Relaxed structures from a DFT study of H on O's site in Pb2ZrTiO6 (R3m)

They can include metastable forms and reference structures, such as a clean host or a free molecule. Learned potentials proposed many of the starting structures, and made any amorphous part.

A periodic cell (HO35Pb12Ti6Zr6, charge +1), relaxed in r2SCAN:
60
Lattice="5.7339 -6.621 -4.7477 -2.867 8.2762 -4.7477 5.7339 6.621 4.7477" pbc="T T T"
O 4.137 2.466 -7.568
Ti 2.899 1.677 -6.239
H 1.514 5.832 -5.37
O 5.652 -1.653 -5.322
O 2.688 3.354 -5.299
O 4.281 5.806 -5.293
O 7.18 5.838 -5.305
O 4.186 0.848 -5.194
Pb 3.022 -1.567 -4.903
Pb 5.9 3.237 -4.829
Pb 0.1 3.275 -4.829
Zr 5.798 -0.011 -3.89
Zr 2.984 4.934 -3.863
Zr 8.643 4.963 -3.895
O 7.259 -0.948 -2.872
O 5.734 1.732 -2.859
O 7.044 4.108 -2.884
O 1.249 4.247 -2.937
O 2.7 6.725 -2.9
O 7.154 8.968 -2.882
O 1.506 9.132 -2.87
O 4.181 9.051 -2.85
O 3.023 -3.224 -2.767
O 4.26 -0.888 -2.848
O 4.313 4.008 -2.783
O 8.501 6.689 -2.814
Pb 5.626 -3.213 -2.461
Pb 3.091 1.659 -2.477
Pb 8.682 1.723 -2.451
Pb 0.179 6.494 -2.525
Pb 5.93 6.697 -2.494
Ti 2.706 -1.616 -1.602
Ti 8.576 -1.624 -1.491
Ti 0.02 3.272 -1.517
Ti 5.787 3.349 -1.484
Ti 2.894 8.256 -1.523
O 1.492 2.545 -0.585
O 7.225 2.52 -0.56
O 1.38 7.478 -0.582
O 7.112 7.466 -0.562
O 2.736 9.922 -0.555
O 2.982 -0.041 -0.535
O 8.638 0 -0.546
O 4.378 2.44 -0.524
O 10.106 2.434 -0.512
O 5.713 4.957 -0.527
O 4.246 7.455 -0.526
O 4.434 12.395 -0.439
Pb 11.292 -0.01 -0.054
Pb 5.646 0.06 -0.077
Pb 2.937 4.917 -0.04
Zr 2.774 1.601 0.854
Zr 8.544 1.699 0.895
Zr 5.727 6.628 0.851
O 2.99 3.382 1.867
O 7.256 5.738 1.925
O 4.219 5.774 1.897
O 5.741 8.395 1.876
O 4.273 10.626 1.96
Pb 5.45 3.197 2.215

A periodic cell (HO35Pb12Ti6Zr6, charge -1), relaxed in r2SCAN:
60
Lattice="5.7339 -6.621 -4.7477 -2.867 8.2762 -4.7477 5.7339 6.621 4.7477" pbc="T T T"
O 4.194 2.421 -7.522
Ti 2.917 1.642 -6.195
O 5.87 -1.632 -5.305
O 4.26 5.893 -5.292
O 7.189 5.86 -5.294
O 4.267 0.757 -5.204
O 2.891 3.173 -5.119
Pb 0.174 3.448 -4.963
Pb 5.94 3.151 -4.871
H 1.451 6.324 -4.933
Zr 5.682 -0.063 -3.892
Zr 8.667 4.935 -3.912
Zr 2.982 4.965 -3.898
O 1.28 4.294 -2.997
O 7.382 -0.75 -2.88
O 5.838 1.758 -2.864
O 7.053 4.208 -2.872
O 8.471 6.728 -2.895
O 1.465 9.115 -2.871
O 1.627 -0.795 -2.842
O 0.206 1.774 -2.812
O 7.203 9.158 -2.788
O 4.342 4.115 -2.74
O 2.818 6.709 -2.729
O 4.19 9.13 -2.743
O 4.443 -0.959 -2.588
Pb 5.362 -3.367 -2.465
Pb 8.464 1.504 -2.55
Pb 2.687 1.61 -2.5
Pb 0.174 6.539 -2.49
Pb 5.972 6.512 -2.494
Ti 2.841 -1.66 -1.558
Ti 8.585 -1.678 -1.526
Ti -0.063 3.294 -1.533
Ti 5.675 3.285 -1.527
Ti 2.94 8.211 -1.516
O 2.868 0.128 -0.564
O 7.263 2.546 -0.622
O 1.563 2.65 -0.61
O 7.162 7.407 -0.584
O 8.702 0.017 -0.535
O 10.162 2.466 -0.48
O 5.866 4.966 -0.51
O 1.385 7.545 -0.517
O 2.706 9.961 -0.543
O 4.411 2.518 -0.443
O 4.246 7.471 -0.429
O 4.492 12.347 -0.423
Pb 5.43 -0.036 -0.172
Pb 8.376 4.817 -0.215
Pb 11.26 -0.039 -0.071
Pb 2.777 4.904 -0.105
Zr 8.494 1.611 0.845
Zr 2.725 1.644 0.868
Zr 5.722 6.639 0.871
O 8.574 3.454 1.729
O 2.977 3.445 1.902
O 4.312 5.796 1.976
O 4.333 10.701 1.996
Pb 5.495 3.13 2.175

A periodic cell (HO35Pb12Ti6Zr6, charge +1), relaxed in r2SCAN:
60
Lattice="5.7339 -6.621 -4.7477 -2.867 8.2762 -4.7477 5.7339 6.621 4.7477" pbc="T T T"
O 4.158 2.529 -7.643
Ti 2.847 1.652 -6.277
O 4.206 5.886 -5.367
O 4.345 0.898 -5.322
O 2.811 3.322 -5.324
O 5.84 -1.682 -5.225
O 1.346 5.781 -5.217
O 7.089 5.794 -5.208
Pb 0.119 3.323 -4.79
Pb 5.896 3.311 -4.795
Zr 5.554 0.034 -3.954
Zr 2.934 4.948 -3.891
Zr 8.697 4.976 -3.853
H 7.2 -0.847 -3.011
O 4.447 4.064 -2.879
O 2.843 6.715 -2.864
O 8.618 6.735 -2.858
O 4.132 9.132 -2.879
O 4.232 -0.887 -2.78
O 5.894 1.699 -2.835
O 1.436 4.055 -2.837
O 7.145 4.104 -2.847
O 1.392 8.989 -2.766
O 7.193 9.002 -2.817
Pb 5.839 -3.408 -2.484
Pb 2.674 1.704 -2.468
Pb 8.502 1.692 -2.465
Pb 0.187 6.754 -2.534
Pb 5.854 6.561 -2.437
Ti 2.917 -1.65 -1.49
Ti 8.696 -1.707 -1.478
Ti -0.033 3.333 -1.484
Ti 5.697 3.288 -1.5
Ti 2.92 8.281 -1.492
O 8.401 0.01 -0.602
O 1.435 2.473 -0.563
O 5.798 4.969 -0.562
O 4.333 7.466 -0.573
O 4.257 12.416 -0.577
O 2.742 -0.022 -0.505
O 4.326 2.476 -0.528
O 10.058 2.469 -0.526
O 7.192 2.564 -0.534
O 1.496 7.383 -0.507
O 7.204 7.43 -0.533
O 2.826 9.924 -0.534
Pb 5.846 -0.074 -0.108
Pb 0.169 0.006 -0.09
Pb 8.413 4.876 -0.076
Pb 2.696 5.058 -0.117
Zr 8.644 1.605 0.841
Zr 2.917 1.706 0.869
Zr 5.664 6.6 0.893
O 8.488 3.372 1.891
O 2.702 3.474 1.897
O 7.207 5.726 1.875
O 4.09 5.81 1.914
O 5.841 8.353 1.894
O 4.44 10.691 1.916
Pb 5.981 3.234 2.258

A periodic cell (HO35Pb12Ti6Zr6, charge -1), relaxed in r2SCAN:
60
Lattice="5.7339 -6.621 -4.7477 -2.867 8.2762 -4.7477 5.7339 6.621 4.7477" pbc="T T T"
O 4.296 2.387 -7.599
Ti 2.849 1.649 -6.255
O 4.303 0.739 -5.287
O 7.147 5.747 -5.288
O 1.485 5.768 -5.303
O 2.828 3.202 -5.248
O 4.415 5.58 -5.194
O 5.848 -1.807 -5.125
Pb 0.011 3.364 -4.783
Pb 5.717 3.472 -4.839
Zr 5.72 -0.019 -3.929
Zr 2.871 5.005 -3.872
Zr 8.627 4.959 -3.874
O 4.359 3.907 -2.876
O 7.085 4.051 -2.882
O 2.923 6.714 -2.865
O 8.703 6.691 -2.883
O 7.225 8.931 -2.859
O 4.252 9.025 -2.889
O 1.487 9.068 -2.892
O 4.161 -0.912 -2.846
O 5.917 1.601 -2.775
O 1.424 3.99 -2.839
Pb 8.415 1.557 -2.598
Pb 2.793 1.888 -2.553
Pb -0.086 6.906 -2.609
Pb 5.764 -3.131 -2.469
H 6.738 -1.183 -2.464
Pb 5.67 6.74 -2.455
Ti 2.815 8.33 -1.558
Ti 8.649 -1.689 -1.52
Ti 2.907 -1.587 -1.536
Ti -0.037 3.309 -1.502
Ti 5.749 3.319 -1.506
O 1.387 7.507 -0.661
O 8.411 -0.025 -0.636
O 1.416 2.324 -0.607
O 4.364 2.374 -0.57
O 5.79 4.921 -0.553
O 7.193 7.346 -0.564
O 2.914 9.918 -0.562
O 4.323 12.343 -0.555
O 10.102 2.392 -0.536
O 7.18 2.487 -0.54
O 4.258 7.407 -0.54
O 2.808 -0.094 -0.434
Pb 0.13 0.066 -0.102
Pb 5.761 0.099 -0.136
Pb 8.514 5.001 -0.087
Pb 2.712 5.266 -0.034
Zr 8.653 1.643 0.82
Zr 2.896 1.786 0.808
Zr 5.697 6.615 0.871
O 2.684 3.499 1.845
O 5.795 8.358 1.84
O 8.541 3.352 1.871
O 7.214 5.67 1.899
O 4.431 10.717 1.93
O 4.303 5.695 1.981
Pb 5.952 3.386 2.286

A periodic cell (HO77Pb26Ti13Zr13, charge +1), relaxed in r2SCAN:
130
Lattice="11.4679 -3.3105 4.7477 8.6009 1.6552 -9.4954 2.867 8.2762 9.4954" pbc="T T T"
O 9.917 2.486 -7.607
Ti 8.597 1.672 -6.248
O 7.162 0.822 -5.325
O 12.901 0.829 -5.32
O 15.783 0.845 -5.307
O 10.033 0.885 -5.298
O 8.491 3.359 -5.332
Pb 11.572 3.254 -4.8
Zr 11.438 -0.025 -3.881
Zr 17.19 0.017 -3.852
Zr 8.696 4.92 -3.842
O 15.682 -0.883 -2.864
O 18.703 -0.905 -2.886
O 13.002 -0.845 -2.886
O 11.587 1.74 -2.871
O 5.809 1.764 -2.873
O 12.797 4.125 -2.88
O 7.022 4.203 -2.935
O 17.309 1.745 -2.806
O 10.105 4.019 -2.826
Pb 14.168 1.546 -2.477
Pb 8.577 1.614 -2.418
Pb 11.559 6.673 -2.433
Ti 17.062 3.369 -1.6
Ti 14.342 -1.664 -1.492
Ti 5.73 3.311 -1.506
Ti 11.484 3.313 -1.474
O 2.861 -0.003 -0.559
O 8.573 0.006 -0.567
O 14.299 0.007 -0.575
O 4.337 2.461 -0.556
O 7.221 2.536 -0.6
O 12.965 2.511 -0.581
H 18.691 2.508 -0.621
O 17.27 4.93 -0.55
O 10.04 7.445 -0.582
O 12.91 7.43 -0.574
O 10.095 2.427 -0.547
O 15.892 2.447 -0.488
O 11.485 4.955 -0.55
Pb 5.733 -0.009 -0.019
Pb 11.489 0.004 -0.026
Pb 17.217 -0.009 -0.046
Pb 8.6 4.964 -0.015
Pb 14.283 4.99 -0.013
Zr 2.861 1.656 0.888
Zr 8.612 1.657 0.88
Zr 14.362 1.663 0.878
Zr 11.458 6.635 0.887
Zr 17.2 6.604 0.884
O 19.985 3.401 1.834
O 11.487 -1.558 1.888
O 15.807 0.705 1.9
O 4.368 0.757 1.883
O 7.066 0.811 1.88
O 10.094 0.751 1.899
O 12.797 0.811 1.862
O 2.886 3.416 1.88
O 8.615 3.411 1.876
O 14.318 3.412 1.888
O 7.248 5.729 1.878
O 12.975 5.746 1.872
O 9.946 5.76 1.895
O 15.665 5.769 1.887
O 18.737 5.775 1.886
O 11.484 8.388 1.889
Pb 8.584 -1.66 2.319
Pb 14.335 -1.615 2.321
Pb 5.739 3.321 2.302
Pb 11.525 3.32 2.309
Pb 17.325 3.259 2.276
Pb 8.626 8.289 2.314
Pb 14.354 8.253 2.304
Ti 5.74 0.004 3.246
Ti 11.471 0 3.242
Ti 20.081 4.978 3.247
Ti 14.364 4.949 3.251
Ti 8.606 4.965 3.254
O 10.05 -0.825 4.201
O 12.93 -0.802 4.169
O 5.675 1.654 4.185
O 11.432 1.655 4.185
O 17.195 1.663 4.169
O 4.299 4.144 4.183
O 7.168 4.113 4.172
O 10.019 4.121 4.198
O 12.887 4.145 4.176
O 18.64 4.136 4.174
O 15.758 4.16 4.208
O 8.598 6.617 4.191
O 14.316 6.635 4.172
O 20.086 6.622 4.179
Pb 8.726 1.665 4.648
Pb 11.451 -3.289 4.722
Pb 14.366 1.657 4.715
Pb 5.735 6.627 4.719
Pb 11.45 6.599 4.713
Pb 17.198 6.61 4.713
Zr 5.724 3.326 5.609
Zr 11.488 3.313 5.636
Zr 17.21 3.313 5.621
Zr 8.601 8.282 5.626
O 7.242 2.411 6.649
O 9.973 2.409 6.641
O 13.005 2.436 6.625
O 15.686 2.445 6.628
O 5.729 5.063 6.619
O 11.453 5.072 6.628
O 17.184 5.069 6.631
O 4.377 7.373 6.627
O 7.082 7.405 6.636
O 10.103 7.382 6.627
O 12.794 7.417 6.642
Pb 11.431 0.006 7.029
Pb 14.376 4.931 7.066
Pb 8.664 5.032 7.067
Ti 14.327 1.654 7.995
Ti 5.757 6.635 8.004
Ti 11.482 6.617 8.014
O 12.866 0.844 8.925
O 14.346 3.314 8.921
O 7.18 5.786 8.923
O 10.028 5.792 8.927
O 12.893 5.788 8.942
O 15.761 5.79 8.922
O 18.628 5.802 8.943
Pb 11.47 3.329 9.465
Zr 14.34 4.971 10.379
O 12.827 4.061 11.367
O 8.62 6.719 11.373

A periodic cell (HO77Pb26Ti13Zr13, charge -1), relaxed in r2SCAN:
130
Lattice="11.4679 -3.3105 4.7477 8.6009 1.6552 -9.4954 2.867 8.2762 9.4954" pbc="T T T"
O 10.002 2.378 -7.59
Ti 8.637 1.647 -6.208
O 7.225 0.759 -5.309
O 10.1 0.767 -5.32
O 12.945 0.847 -5.291
O 8.726 3.192 -5.167
Pb 11.501 3.255 -4.761
Zr 17.217 -0.054 -3.899
Zr 11.489 -0.034 -3.858
Zr 8.681 4.975 -3.882
O 17.166 1.771 -2.993
O 7.048 4.247 -2.955
O 13.042 -0.844 -2.852
O 15.701 -0.837 -2.861
O 11.532 1.76 -2.872
O 10.159 4.127 -2.852
O 12.848 4.107 -2.861
O 18.743 -0.826 -2.795
O 5.901 1.752 -2.794
Pb 14.34 1.5 -2.466
Pb 8.593 1.615 -2.442
Pb 11.493 6.594 -2.413
Ti 14.35 -1.698 -1.486
Ti 5.731 3.284 -1.507
Ti 11.531 3.29 -1.481
Ti 17.242 3.314 -1.515
O 2.837 0.046 -0.569
O 8.601 0.028 -0.577
O 14.346 -0.006 -0.564
O 13.002 2.514 -0.576
O 7.297 2.6 -0.584
O 11.54 4.974 -0.558
O 12.923 7.481 -0.552
O 15.957 2.376 -0.485
O 4.392 2.457 -0.512
O 10.128 2.474 -0.543
O 10.077 7.476 -0.517
Pb 17.304 0.148 -0.152
H 18.589 3.094 -0.112
Pb 5.718 -0.011 -0.034
Pb 11.501 -0.035 -0.025
Pb 8.573 4.885 -0.033
Pb 14.355 4.954 -0.012
Pb 11.515 9.882 -0.005
Zr 8.63 1.647 0.871
Zr 14.385 1.635 0.887
Zr 2.856 1.682 0.909
Zr 11.477 6.587 0.902
Zr 17.192 6.608 0.881
O 11.597 -1.557 1.875
O 15.849 0.729 1.943
O 4.393 0.769 1.888
O 7.084 0.847 1.864
O 10.145 0.752 1.883
O 12.839 0.812 1.872
O 2.942 3.428 1.911
O 8.657 3.406 1.896
O 14.381 3.412 1.867
O 20.193 3.415 1.947
O 10.005 5.731 1.949
O 18.742 5.732 1.86
O 7.316 5.76 1.878
O 13.044 5.774 1.884
O 15.709 5.763 1.925
O 11.515 8.363 1.876
Pb 8.57 -1.752 2.282
Pb 14.268 -1.628 2.306
Pb 17.277 3.248 2.289
Pb 5.731 3.295 2.32
Pb 11.494 3.275 2.332
Pb 8.622 8.207 2.338
Pb 14.266 8.259 2.303
Ti 5.728 -0.03 3.224
Ti 11.47 -0.008 3.258
Ti 20.113 4.92 3.255
Ti 8.627 4.952 3.278
Ti 14.367 4.954 3.27
O 7.236 -0.77 4.145
O 10.089 -0.865 4.166
O 12.982 -0.787 4.164
O 5.808 1.659 4.194
O 11.495 1.663 4.178
O 17.277 1.662 4.191
O 4.281 4.132 4.241
O 12.912 4.123 4.162
O 15.769 4.127 4.233
O 7.159 4.157 4.174
O 18.655 4.161 4.187
O 8.619 6.615 4.199
O 14.387 6.599 4.221
O 20.053 6.627 4.18
O 10.036 4.126 4.257
Pb 8.441 1.534 4.615
Pb 14.323 1.665 4.72
Pb 17.209 6.545 4.712
Pb 5.769 6.638 4.724
Pb 11.453 6.611 4.732
Zr 5.762 3.307 5.649
Zr 11.455 3.28 5.644
Zr 17.227 3.28 5.63
Zr 8.624 8.324 5.644
O 7.343 2.475 6.631
O 13.109 2.538 6.584
O 11.562 5.052 6.649
O 17.263 5.073 6.612
O 4.416 7.382 6.619
O 7.108 7.439 6.639
O 10.151 7.391 6.616
O 12.83 7.434 6.642
O 15.756 2.423 6.682
O 5.826 5.062 6.667
O 10.142 2.347 6.85
Pb 14.263 4.858 7.04
Pb 11.172 -0.007 7.104
Pb 8.499 4.987 7.08
Ti 14.345 1.633 8.007
Ti 11.478 6.613 8.008
Ti 5.732 6.664 8.01
O 12.832 0.908 8.905
O 14.36 3.318 8.933
O 8.521 3.442 8.908
O 10.073 5.822 8.95
O 18.668 5.753 8.92
O 12.944 5.846 8.956
O 15.829 5.771 8.952
O 7.199 5.915 8.969
Pb 11.39 3.28 9.435
Zr 14.337 4.941 10.371
O 12.852 4.141 11.44
O 8.69 6.743 11.383

A periodic cell (HO35Pb12Ti6Zr6, charge -1), relaxed in r2SCAN:
60
Lattice="5.7339 -6.621 -4.7477 -2.867 8.2762 -4.7477 5.7339 6.621 4.7477" pbc="T T T"
O 4.248 2.335 -7.608
Ti 2.901 1.712 -6.324
O 2.724 3.324 -5.366
O 5.719 -1.676 -5.341
O 4.216 0.815 -5.286
O 7.175 5.731 -5.31
O 4.437 5.783 -5.193
Pb 3.004 -1.418 -4.963
Pb 0.003 3.442 -4.861
H 0.963 5.471 -4.884
Pb 5.822 3.417 -4.824
Zr 2.871 4.973 -3.972
Zr 5.801 0.052 -3.931
Zr 8.634 4.994 -3.906
O 4.206 -0.897 -3.021
O 5.688 1.732 -2.857
O 4.297 4.012 -2.91
O 7.059 4.068 -2.873
O 2.661 6.678 -2.947
O 7.201 8.913 -2.94
O 1.514 9.068 -2.853
O 7.217 -0.897 -2.823
O 1.436 3.901 -2.812
O 8.543 6.658 -2.817
O 4.273 8.931 -2.833
O 3.028 -3.361 -2.651
Pb 0.105 6.735 -2.569
Pb 5.561 -3.015 -2.472
Pb 8.805 1.698 -2.489
Pb 2.988 1.877 -2.544
Pb 5.821 6.771 -2.522
Ti 2.854 -1.663 -1.556
Ti 2.889 8.318 -1.554
Ti 8.586 -1.655 -1.519
Ti 0.057 3.326 -1.52
Ti 5.793 3.322 -1.521
O 8.72 0.007 -0.603
O 1.396 2.346 -0.559
O 4.268 2.454 -0.595
O 10.024 2.473 -0.553
O 5.649 4.918 -0.557
O 4.216 7.314 -0.562
O 1.407 7.429 -0.607
O 7.158 7.394 -0.585
O 4.235 12.368 -0.569
O 7.145 2.501 -0.513
O 2.827 9.864 -0.529
O 3.065 -0.163 -0.435
Pb 5.598 -0.019 -0.178
Pb 3.012 5.061 -0.12
Zr 2.845 1.689 0.848
Zr 8.565 1.691 0.847
Zr 5.799 6.63 0.833
O 2.941 3.376 1.902
O 4.273 5.661 1.852
O 7.263 5.653 1.888
O 5.592 8.279 1.933
O 4.41 10.689 1.865
Pb 5.636 3.451 2.258
Pb 5.66 6.705 4.631

A periodic cell (HO77Pb26Ti13Zr13, charge -1), relaxed in r2SCAN:
130
Lattice="11.4679 -3.3105 4.7477 8.6009 1.6552 -9.4954 2.867 8.2762 9.4954" pbc="T T T"
O 9.991 2.371 -7.61
Ti 8.612 1.714 -6.259
O 7.192 0.81 -5.318
O 15.767 0.817 -5.264
O 10.021 0.851 -5.307
O 12.892 0.864 -5.324
O 8.507 3.349 -5.335
Pb 11.536 3.36 -4.778
Zr 11.483 0.032 -3.87
Zr 8.616 4.961 -3.904
Zr 17.241 0.072 -3.849
O 18.698 -0.99 -2.9
O 13 -0.858 -2.877
O 15.733 -0.902 -2.875
O 11.461 1.775 -2.875
O 10.103 4.085 -2.885
O 12.846 4.083 -2.879
O 5.683 1.741 -2.82
O 7.18 3.983 -2.778
O 17.369 1.662 -2.639
Pb 8.594 1.759 -2.443
Pb 14.329 1.754 -2.407
Pb 11.511 6.669 -2.45
Ti 14.354 -1.631 -1.495
Ti 5.769 3.336 -1.497
Ti 11.46 3.325 -1.498
Ti 17.235 3.332 -1.512
O 2.934 0.001 -0.566
O 8.627 0.005 -0.563
O 14.358 0.001 -0.564
O 12.84 2.448 -0.551
O 4.265 2.527 -0.574
O 9.986 2.526 -0.589
O 15.64 2.525 -0.578
O 11.49 4.97 -0.586
O 10.03 7.4 -0.593
O 12.914 7.466 -0.583
O 7.116 2.415 -0.517
O 17.389 4.888 -0.473
Pb 17.193 0.136 -0.061
H 18.105 2.247 -0.084
Pb 11.507 -0.019 -0.022
Pb 5.745 0.077 -0.03
Pb 8.637 4.994 -0.04
Pb 14.37 4.982 -0.025
Zr 2.858 1.698 0.899
Zr 8.622 1.662 0.88
Zr 14.354 1.686 0.881
Zr 11.491 6.649 0.865
O 19.942 3.406 1.805
O 11.442 -1.571 1.883
O 7.121 0.749 1.908
O 12.848 0.726 1.879
O 4.405 0.801 1.863
O 10.137 0.772 1.879
O 15.913 0.843 1.865
O 2.979 3.433 1.906
O 8.609 3.408 1.861
O 14.291 3.416 1.893
O 7.252 5.735 1.907
O 9.969 5.736 1.856
O 15.726 5.702 1.856
O 13.007 5.752 1.856
O 18.757 5.794 1.902
O 11.482 8.356 1.891
Pb 8.645 -1.597 2.322
Pb 14.38 -1.621 2.329
Pb 5.756 3.344 2.306
Pb 11.539 3.363 2.293
Pb 17.269 3.365 2.27
Pb 8.658 8.414 2.279
Pb 14.334 8.366 2.308
Ti 8.634 5.024 3.224
Ti 14.386 5.004 3.247
Ti 20.093 5.014 3.23
Ti 5.766 0.016 3.26
Ti 11.502 0.02 3.255
O 11.507 1.67 4.149
O 10.065 4.103 4.132
O 12.911 -0.867 4.169
O 10.044 -0.838 4.18
O 5.723 1.665 4.175
O 17.219 1.655 4.203
O 7.277 4.063 4.21
O 18.651 4.15 4.177
O 4.434 4.186 4.167
O 12.924 4.168 4.175
O 15.774 4.156 4.186
O 8.646 6.601 4.201
O 20.112 6.615 4.194
O 14.351 6.652 4.162
Pb 8.679 1.905 4.602
Pb 11.471 -3.266 4.708
Pb 14.424 1.669 4.734
Pb 5.736 6.648 4.713
Pb 11.483 6.731 4.699
Pb 17.248 6.676 4.725
Zr 5.796 3.326 5.64
Zr 17.245 3.343 5.611
Zr 11.539 3.38 5.598
Zr 8.609 8.337 5.611
O 9.94 2.479 6.499
O 7.283 2.363 6.639
O 15.69 2.486 6.592
O 5.74 5.061 6.63
O 11.459 5.085 6.629
O 17.183 5.08 6.623
O 4.43 7.414 6.615
O 7.138 7.351 6.624
O 10.099 7.381 6.618
O 12.814 7.417 6.608
O 12.951 2.414 6.702
Pb 8.701 5.152 7.013
Pb 11.339 0.33 7.103
Pb 14.435 4.972 7.067
Ti 14.384 1.653 8.03
Ti 5.775 6.636 8
Ti 11.519 6.653 8.004
O 14.438 3.339 8.917
O 7.191 5.75 8.922
O 10.044 5.817 8.919
O 12.939 5.822 8.923
O 15.781 5.824 8.928
O 18.638 5.765 8.912
O 13.1 0.813 9.073
Pb 11.397 3.251 9.36
Zr 8.642 5.001 10.377
Zr 14.334 4.957 10.381
O 12.878 4.021 11.405
O 8.6 6.726 11.401

A periodic cell (HO35Pb12Ti6Zr6, net moment 1 μB), relaxed in HSE06:
60
Lattice="5.7339 -6.621 -4.7477 -2.867 8.2762 -4.7477 5.7339 6.621 4.7477" pbc="T T T"
O 4.143 2.483 -7.57
Ti 2.912 1.666 -6.224
O 5.694 -1.649 -5.343
O 2.718 3.361 -5.315
H 1.512 5.817 -5.349
O 4.27 5.809 -5.319
O 7.162 5.822 -5.32
O 4.201 0.871 -5.225
Pb 2.916 -1.646 -4.766
Pb 5.89 3.234 -4.772
Pb 0.082 3.285 -4.778
Zr 5.775 -0.015 -3.881
Zr 2.99 4.925 -3.853
Zr 8.656 4.974 -3.884
O 7.262 -0.924 -2.889
O 5.746 1.733 -2.877
O 7.067 4.096 -2.901
O 1.271 4.245 -2.947
O 2.702 6.721 -2.919
O 4.182 9.033 -2.863
O 7.183 9 -2.913
O 1.509 9.15 -2.866
O 4.292 -0.911 -2.834
O 4.364 4.067 -2.81
O 8.517 6.705 -2.837
Pb 5.602 -3.276 -2.462
Pb 0.187 6.482 -2.488
Pb 5.924 6.674 -2.454
Pb 2.969 1.566 -2.398
Pb 8.678 1.725 -2.447
Ti 2.788 -1.684 -1.557
Ti 8.562 -1.641 -1.492
Ti 0.007 3.287 -1.499
Ti 5.767 3.333 -1.48
Ti 2.903 8.261 -1.501
O 8.634 -0.017 -0.583
O 10.103 2.425 -0.567
O 7.217 2.506 -0.599
O 1.463 2.568 -0.573
O 5.774 4.972 -0.564
O 1.394 7.466 -0.59
O 4.244 7.453 -0.558
O 7.112 7.495 -0.597
O 2.765 9.911 -0.558
O 2.951 0.105 -0.535
O 4.377 2.511 -0.532
O 4.39 12.371 -0.442
Pb 11.333 -0.02 -0.013
Pb 5.577 0.051 -0.027
Pb 2.943 4.936 0.004
Zr 2.78 1.618 0.874
Zr 8.532 1.642 0.867
Zr 5.763 6.621 0.874
O 8.702 3.374 1.835
O 2.977 3.417 1.87
O 4.241 5.774 1.874
O 7.294 5.812 1.858
O 5.776 8.409 1.855
O 4.301 10.632 1.927
Pb 5.478 3.211 2.27

A periodic cell (HO35Pb12Ti6Zr6, charge +1), relaxed in DD-RSH-CAM:
60
Lattice="5.7339 -6.621 -4.7477 -2.867 8.2762 -4.7477 5.7339 6.621 4.7477" pbc="T T T"
O 4.138 2.452 -7.586
Ti 2.919 1.675 -6.224
H 1.499 5.804 -5.377
O 5.687 -1.664 -5.342
O 4.196 0.827 -5.252
O 2.751 3.334 -5.298
O 4.279 5.806 -5.307
O 7.146 5.809 -5.334
Pb 3.036 -1.559 -4.848
Pb 5.914 3.228 -4.765
Pb 0.112 3.289 -4.75
Pb 8.421 8.28 -4.737
Zr 5.797 -0.014 -3.873
Zr 8.651 4.97 -3.89
Zr 3.014 4.926 -3.834
O 7.248 -0.953 -2.873
O 4.245 -0.889 -2.894
O 5.741 1.726 -2.885
O 7.083 4.085 -2.888
O 1.305 4.208 -2.929
O 2.732 6.713 -2.902
O 8.481 6.701 -2.853
O 4.176 9.048 -2.867
O 7.162 9.019 -2.893
O 1.492 9.108 -2.901
O 4.371 4.028 -2.805
Pb 0.22 6.478 -2.478
Pb 5.944 6.716 -2.452
Pb 5.629 -3.23 -2.404
Pb 3.097 1.668 -2.415
Pb 8.673 1.732 -2.402
Ti 2.644 -1.588 -1.625
Ti 8.567 -1.619 -1.471
Ti 0.02 3.271 -1.499
Ti 5.791 3.356 -1.466
Ti 2.904 8.257 -1.499
O 2.936 -0.03 -0.583
O 8.626 -0.014 -0.563
O 1.449 2.515 -0.586
O 4.367 2.458 -0.567
O 7.203 2.502 -0.57
O 10.076 2.467 -0.558
O 1.404 7.455 -0.594
O 4.252 7.469 -0.554
O 7.124 7.471 -0.58
O 2.749 9.914 -0.579
O 5.738 4.957 -0.55
O 4.373 12.434 -0.507
Pb 5.656 0.056 0.002
Pb 2.927 4.907 0.026
Zr 2.77 1.59 0.861
Zr 8.532 1.715 0.917
Zr 5.71 6.639 0.853
O 2.959 3.366 1.848
O 8.698 3.42 1.949
O 4.213 5.76 1.862
O 7.236 5.76 1.894
O 5.728 8.397 1.857
O 4.322 10.67 1.904
Pb 5.425 3.198 2.26

A periodic cell (HO35Pb12Ti6Zr6, net moment 1 μB), relaxed in DD-RSH-CAM:
60
Lattice="5.7339 -6.621 -4.7477 -2.867 8.2762 -4.7477 5.7339 6.621 4.7477" pbc="T T T"
O 4.14 2.476 -7.578
Ti 2.922 1.665 -6.22
O 5.717 -1.657 -5.349
O 2.757 3.352 -5.316
H 1.514 5.787 -5.339
O 4.267 5.812 -5.326
O 7.137 5.807 -5.328
O 4.208 0.859 -5.248
Pb 2.898 -1.652 -4.751
Pb 5.909 3.23 -4.745
Pb 0.1 3.292 -4.748
Pb 8.469 8.258 -4.739
Zr 5.769 -0.021 -3.878
Zr 8.663 4.974 -3.875
Zr 3.023 4.912 -3.839
O 4.272 -0.903 -2.853
O 7.264 -0.919 -2.891
O 5.759 1.726 -2.884
O 7.092 4.07 -2.897
O 1.312 4.222 -2.937
O 2.718 6.712 -2.918
O 4.171 9.032 -2.871
O 7.189 9.029 -2.921
O 1.507 9.141 -2.883
O 4.412 4.07 -2.819
O 8.494 6.717 -2.849
Pb 0.219 6.465 -2.452
Pb 5.622 -3.302 -2.425
Pb 2.958 1.576 -2.363
Pb 8.65 1.727 -2.415
Pb 5.934 6.668 -2.433
Ti 2.745 -1.661 -1.577
Ti 8.555 -1.64 -1.49
Ti 0.004 3.283 -1.495
Ti 5.766 3.337 -1.479
Ti 2.902 8.264 -1.501
O 8.635 -0.016 -0.592
O 10.085 2.449 -0.587
O 1.444 2.548 -0.572
O 7.202 2.488 -0.599
O 5.785 4.974 -0.574
O 1.406 7.459 -0.599
O 4.251 7.467 -0.577
O 7.12 7.504 -0.605
O 2.767 9.907 -0.569
O 2.942 0.124 -0.537
O 4.377 2.515 -0.549
O 4.316 12.391 -0.481
Pb 5.599 0.045 0
Pb 2.921 4.93 0.028
Zr 2.776 1.621 0.885
Zr 8.528 1.643 0.876
Zr 5.736 6.637 0.862
O 8.675 3.382 1.817
O 7.27 5.835 1.813
O 5.77 8.418 1.845
O 2.957 3.419 1.864
O 4.235 5.759 1.859
O 4.346 10.66 1.899
Pb 5.478 3.228 2.306
